BaSrTl4O4 (P2/m)

This crystal was built from SrTl2O2 (R-3m) by replacing 50% of the Sr by Ba in an ordered pattern.

Method
r2SCAN+D3(BJ): meta-GGA DFT (VASP), gave the structure
HSE06+D3(BJ): hybrid DFT (VASP), at the r2SCAN+D3(BJ) geometry
rev-vdW-DF2: plane-wave DFT (VASP), relaxed for itself

Computing times, on virtual CPUs of a shared Intel Xeon server
Method | k-points | One run
r2SCAN+D3(BJ) (VASP) | 7×4×3 | 3.7 min on 2 CPUs
rev-vdW-DF2 (VASP) | 7×4×3 | 4.3 min on 2 CPUs
r2SCAN+D4 (VASP) | 7×4×3 | 8.9 min on 1 CPU
r2SCAN0 (VASP) | 4×2×2 | 3.5 min on 16 CPUs
HSE06+D3(BJ) (VASP) | 4×2×2 | 3.9 min on 16 CPUs
One run is the wall time to compute the 10-atom cell from scratch, at fixed geometry with those k-points, plus any analysis of its bands, orbitals and charges, which differs between methods.

Spin-orbit coupling is left out of the properties listed below, though the crystal holds Tl.

Properties
Band gap (eV): r2SCAN+D3(BJ) gives 1.71, HSE06+D3(BJ) gives 2.06, rev-vdW-DF2 gives 1.43
Formation energy (eV/atom): r2SCAN+D3(BJ) gives −1.624, rev-vdW-DF2 gives −1.585
Volume per atom (Å³): r2SCAN+D3(BJ) gives 21.52, rev-vdW-DF2 gives 21.83
Bulk modulus (GPa): r2SCAN+D3(BJ) gives 38, rev-vdW-DF2 gives 35

In r2SCAN+D3(BJ) the gap is indirect; the valence edge is mainly O p and Tl s. r2SCAN0 typically makes a semiconductor's gap 0.7 eV too wide. The hybrid r2SCAN0 in the program VASP disagrees on the band gap, giving 2.97 eV.

Stability
At 0 K, rev-vdW-DF2 finds no imaginary vibration at the zone centre. Its r2SCAN+D3(BJ) energy of mixing from SrTl2O2 and BaTl2O2 in the R-3m structure is +6 meV/atom.

Structure
The crystal is monoclinic (P2/m). Its primitive cell in extended XYZ format, in Å:
10
Lattice="3.6728 0 0 0 -6.408 -0.0051 0 2.1285 -9.1439" pbc="T T T"
O 1.836 0.976 -7.614
O 0 -2.078 -7.692
O 1.836 -5.256 -1.535
O 0 -2.201 -1.457
Ba 0 0 0
Sr 1.836 -3.204 -0.003
Tl 0 -4.246 -2.992
Tl 1.836 -1.103 -2.994
Tl 0 -0.033 -6.157
Tl 1.836 -3.176 -6.155